CaCu4Sb2 (P42/mnm)

This crystal was built from CaCu4P2 (P42/mnm) by replacing P by Sb.

Method
The geometry is from r2SCAN (VASP, 500 eV cutoff) under symmetry constraints. Single-point runs followed with the hybrid HSE06 (VASP). Values from PBEsol (Quantum ESPRESSO) and the machine-learned potential PET-MAD-S 1.6 follow a separate relaxation.

Computing times, on virtual CPUs of a shared Intel Xeon server
Method | k-points | One run
r2SCAN (VASP) | 5×5×9 | not given
r2SCAN (GPAW) | 5×5×9 | 6.2 min on 8 CPUs
PBEsol (Quantum ESPRESSO) | 5×5×9 | not given
OFR2 (VASP) | 5×5×9 | not given
TPSS (VASP) | 5×5×9 | not given
HSE06 (VASP) | 6×6×8 | not given
PET-MAD-S 1.6 | n/a | under 1 s on 1 CPU
One run is the wall time to compute the 14-atom cell from scratch, at fixed geometry with those k-points, plus any analysis of its bands, orbitals and charges, which differs between methods. HSE06 (VASP) takes its exact exchange from every second k-point along each axis.

HSE06 tends to make a metal's bands too wide and its moments too large, so a GGA is often nearer to measurement. The density of states is a broadened average over interpolated bands, and can be 20% or more from the value at the Fermi level itself.

Structure
data_CaCu4Sb2
_symmetry_space_group_name_H-M 'P42/mnm'
_symmetry_Int_Tables_number 136
_cell_length_a 7.84
_cell_length_b 7.84
_cell_length_c 4.13
_cell_angle_alpha 90
_cell_angle_beta 90
_cell_angle_gamma 90
loop_
_atom_site_label
_atom_site_fract_x
_atom_site_fract_y
_atom_site_fract_z
Sb1 0.2813 0.2813 0
Ca1 0 0 0
Cu1 0.1368 0.5864 0

Properties
Method | Formation energy (eV/atom) | Volume per atom (Å³) | Bulk modulus (GPa) | Density of states within 0.4 eV of E_F (states/eV per atom)
r2SCAN | −0.264 | 18.13 | n/a | 0.25
HSE06 | n/a | n/a | n/a | 0.17
PBEsol | −0.228 | 17.50 | n/a | 0.27
PET-MAD-S 1.6 | −0.275 | 18.07 | 79 | n/a

It has no band gap in r2SCAN, and the states at the Fermi level are mainly Cu d and Sb p. It has none in HSE06 either.

Stability
At 0 K, PET-MAD-S 1.6 finds no imaginary vibration in a supercell of 28 atoms.